Relaxed structures: FeBr2

The amount of Sb in FeBr2 was varied, by putting it in place of one Fe atom in cells of 27 and 12 atoms. In each cell the atoms and the lattice relaxed.

Sb substituting for Fe in FeBr2 (P-3m1), 11.1% Sb, spin-polarized, relaxed in rev-vdW-DF2 (VASP):
{"group": "R-3m", "cell": {"a": 11.067, "c": 18.956}, "sites": [["Br", "18h", 0.0891, 0.5445, 0.5864], ["Br", "18h", 0.1093, 0.2186, 0.5909], ["Br", "18h", 0.1095, 0.219, 0.2429], ["Fe", "6c", 0, 0, 0.3293], ["Fe", "18f", 0, 0.3685, 0], ["Sb", "3a", 0, 0, 0]]}

Sb substituting for Fe in FeBr2 (P-3m1), 25% Sb, spin-polarized, relaxed in rev-vdW-DF2 (VASP):
{"group": "C2/m", "cell": {"a": 12.45, "b": 7.641, "c": 9.086, "beta": 133.18}, "sites": [["Br", "4i", 0.199, 0.5, 0.6505], ["Br", "4i", 0.2197, 0, 0.667], ["Br", "8j", 0.0395, 0.2616, 0.8249], ["Fe", "2b", 0, 0.5, 0], ["Fe", "4f", 0.25, 0.25, 0.5], ["Sb", "2a", 0, 0, 0]]}
